Relaxed structures: V3PtN

In V3PtN, every Pt atom was replaced by Ni, Pd or Ir. Each began in the structure of V3PtN, and the atoms and the lattice relaxed within its symmetry.

V3PtN (Pm-3m), relaxed in LDA (VASP):
{"group": "Pm-3m", "cell": {"a": 3.868}, "sites": [["N", "1b", 0.5, 0.5, 0.5], ["Pt", "1a", 0, 0, 0], ["V", "3c", 0, 0.5, 0.5]]}

V3PtN (Pm-3m), relaxed in BEEF-vdW (VASP):
{"group": "Pm-3m", "cell": {"a": 3.941}, "sites": [["N", "1b", 0.5, 0.5, 0.5], ["Pt", "1a", 0, 0, 0], ["V", "3c", 0, 0.5, 0.5]]}

V3PtN (Pm-3m), relaxed in HSE06 (our DFT code):
{"group": "Pm-3m", "cell": {"a": 3.883}, "sites": [["N", "1b", 0.5, 0.5, 0.5], ["Pt", "1a", 0, 0, 0], ["V", "3c", 0, 0.5, 0.5]]}

V3NiN (Pm-3m), unstable to distortion according to a learned potential, relaxed in LDA (VASP):
{"group": "Pm-3m", "cell": {"a": 3.807}, "sites": [["N", "1b", 0.5, 0.5, 0.5], ["Ni", "1a", 0, 0, 0], ["V", "3c", 0, 0.5, 0.5]]}

V3NiN (Pm-3m), unstable to distortion according to a learned potential, relaxed in BEEF-vdW (VASP):
{"group": "Pm-3m", "cell": {"a": 3.883}, "sites": [["N", "1b", 0.5, 0.5, 0.5], ["Ni", "1a", 0, 0, 0], ["V", "3c", 0, 0.5, 0.5]]}

V3NiN (Pm-3m), unstable to distortion according to a learned potential, relaxed in r2SCAN (our DFT code):
{"group": "Pm-3m", "cell": {"a": 3.849}, "sites": [["N", "1b", 0.5, 0.5, 0.5], ["Ni", "1a", 0, 0, 0], ["V", "3c", 0, 0.5, 0.5]]}

V3NiN (Pm-3m), unstable to distortion according to a learned potential, relaxed in HSE06 (our DFT code):
{"group": "Pm-3m", "cell": {"a": 3.824}, "sites": [["N", "1b", 0.5, 0.5, 0.5], ["Ni", "1a", 0, 0, 0], ["V", "3c", 0, 0.5, 0.5]]}

V3PdN (Pm-3m), relaxed in LDA (VASP):
{"group": "Pm-3m", "cell": {"a": 3.868}, "sites": [["N", "1b", 0.5, 0.5, 0.5], ["Pd", "1a", 0, 0, 0], ["V", "3c", 0, 0.5, 0.5]]}

V3PdN (Pm-3m), relaxed in BEEF-vdW (VASP):
{"group": "Pm-3m", "cell": {"a": 3.948}, "sites": [["N", "1b", 0.5, 0.5, 0.5], ["Pd", "1a", 0, 0, 0], ["V", "3c", 0, 0.5, 0.5]]}

V3PdN (Pm-3m), relaxed in HSE06 (our DFT code):
{"group": "Pm-3m", "cell": {"a": 3.889}, "sites": [["N", "1b", 0.5, 0.5, 0.5], ["Pd", "1a", 0, 0, 0], ["V", "3c", 0, 0.5, 0.5]]}

V3IrN (Pm-3m), unstable to distortion according to a learned potential, relaxed in LDA (VASP):
{"group": "Pm-3m", "cell": {"a": 3.854}, "sites": [["Ir", "1a", 0, 0, 0], ["N", "1b", 0.5, 0.5, 0.5], ["V", "3c", 0, 0.5, 0.5]]}

V3IrN (Pm-3m), unstable to distortion according to a learned potential, relaxed in BEEF-vdW (VASP):
{"group": "Pm-3m", "cell": {"a": 3.922}, "sites": [["Ir", "1a", 0, 0, 0], ["N", "1b", 0.5, 0.5, 0.5], ["V", "3c", 0, 0.5, 0.5]]}

V3IrN (Pm-3m), unstable to distortion according to a learned potential, relaxed in r2SCAN (our DFT code):
{"group": "Pm-3m", "cell": {"a": 3.893}, "sites": [["Ir", "1a", 0, 0, 0], ["N", "1b", 0.5, 0.5, 0.5], ["V", "3c", 0, 0.5, 0.5]]}

V3IrN (Pm-3m), unstable to distortion according to a learned potential, relaxed in HSE06 (our DFT code):
{"group": "Pm-3m", "cell": {"a": 3.865}, "sites": [["Ir", "1a", 0, 0, 0], ["N", "1b", 0.5, 0.5, 0.5], ["V", "3c", 0, 0.5, 0.5]]}

V3NiN (Pm-3m), held on the lattice of V3PtN, spin-polarized, relaxed in PBEsol (our DFT code):
{"group": "Pm-3m", "cell": {"a": 3.888}, "sites": [["N", "1b", 0.5, 0.5, 0.5], ["Ni", "1a", 0, 0, 0], ["V", "3c", 0, 0.5, 0.5]]}

V3NiN (Pm-3m), held on the lattice of V3PtN, spin-polarized, relaxed in LDA (VASP):
{"group": "Pm-3m", "cell": {"a": 3.868}, "sites": [["N", "1b", 0.5, 0.5, 0.5], ["Ni", "1a", 0, 0, 0], ["V", "3c", 0, 0.5, 0.5]]}

V3NiN (Pm-3m), held on the lattice of V3PtN, spin-polarized, relaxed in BEEF-vdW (VASP):
{"group": "Pm-3m", "cell": {"a": 3.941}, "sites": [["N", "1b", 0.5, 0.5, 0.5], ["Ni", "1a", 0, 0, 0], ["V", "3c", 0, 0.5, 0.5]]}

V3NiN (Pm-3m), held on the lattice of V3PtN, spin-polarized, relaxed in r2SCAN (our DFT code) (doubtful):
{"group": "Pm-3m", "cell": {"a": 3.91}, "sites": [["N", "1b", 0.5, 0.5, 0.5], ["Ni", "1a", 0, 0, 0], ["V", "3c", 0, 0.5, 0.5]]}

V3NiN (Pm-3m), held on the lattice of V3PtN, spin-polarized, relaxed in HSE06 (our DFT code) (doubtful):
{"group": "Pm-3m", "cell": {"a": 3.883}, "sites": [["N", "1b", 0.5, 0.5, 0.5], ["Ni", "1a", 0, 0, 0], ["V", "3c", 0, 0.5, 0.5]]}
